Crystal record: IrSeF (P3m1)

IrSeF was modelled from IrSF (P3m1) by replacing S by Se.

How was it computed?
We optimised the atoms and lattice with plane-wave HSE06+D3 in VASP, keeping the symmetry. We then ran RPA@r2SCAN (VASP) on the result. For comparison we relaxed it with r2SCAN+D3(BJ) (VASP).

Computing times, on virtual CPUs of a shared AMD EPYC server
Method | k-points | One run
HSE06+D3 (VASP) | 5×5×3 | 7.3 min on 2 CPUs
r2SCAN+D3(BJ) (VASP) | 9×9×6 | 1.8 min on 1 CPU
SCAN+rVV10 (VASP) | 9×9×6 | 3.2 min on 1 CPU
r2SCAN+rVV10 (VASP) | 9×9×6 | 3.3 min on 1 CPU
DD-PBE0 (VASP) | 5×5×3 | 2.5 min on 2 CPUs
RPA@r2SCAN (VASP) | n/a | 20 min on 8 CPUs
One run is the wall time to compute the 3-atom cell from scratch, at fixed geometry with those k-points, plus any analysis of its bands, orbitals and charges, which differs between methods. One run of DD-PBE0 (VASP) leaves out the run for its permittivity. Semilocal runs correct the energies, forces and stresses of HSE06+D3 (VASP) for a coarse k-mesh, and a single run's time leaves them out. The RPA's time for a cell covers about twenty starts of its program, on the primitive cell and several k-meshes, which count as one run.

Spin-orbit coupling is left out of the properties listed below, though the crystal holds Ir. The RPA's numerical error is about 5 meV per atom in a crystal with a clear gap and 15 in one without, or at times three times that, so it doesn't resolve smaller differences. HSE06+D3 (VASP): In tests on layered crystals, this functional mostly had a layer's own lattice within 1%, but put the layers 2 to 3% too far apart. The HSE06+D3 k-mesh is coarse, which can put its gap about 0.05 eV off.

Where are the atoms?
The crystal is trigonal (P3m1). Its primitive cell in JSON:
{"lattice_angstrom": [[3.4624, 0.0, 0.0], [-1.7312, 2.9985, 0.0], [0.0, 0.0, 4.9259]], "species": ["F", "Se", "Ir"], "fractional": [[0.6667, 0.3333, 0.7556], [0.3333, 0.6667, 0.2391], [0.0, 0.0, 0.9853]]}

What does the calculation predict?
Property | HSE06+D3 | r2SCAN+D3(BJ) | RPA@r2SCAN
Band gap (eV) | 2.23 | 1.28 | n/a
Formation energy (eV/atom) | n/a | −0.855 | −0.694
Volume per atom (Å³) | 17.05 | 16.55 | n/a
Bulk modulus (GPa) | 48 | 62 | n/a
Harmonic-mean electron mass (m_e) | n/a | 1.658 | n/a

In HSE06+D3 the gap is indirect; the valence edge is mainly Ir d and Se p. Local-orbital LDA in the program SIESTA disagrees on the band gap, giving 0.72 eV.

What is known of its stability?
At 0 K, rev-vdW-DF2 in the program VASP finds no imaginary vibration at the zone centre.